Relaxed structures: InGaO3

In InGaO3, every Ga atom was replaced by Al or Sc. Each began in the structure of InGaO3, and the atoms and the lattice relaxed within its symmetry.

InAlO3 (P63/mmc), held on the lattice of InGaO3, relaxed in PBEsol (VASP):
{"group": "P6_3/mmc", "cell": {"a": 3.329, "c": 12.063}, "sites": [["Al", "2c", "1/3", "2/3", 0.25], ["In", "2a", 0, 0, 0], ["O", "2b", 0, 0, 0.25], ["O", "4f", "1/3", "2/3", 0.0911]]}
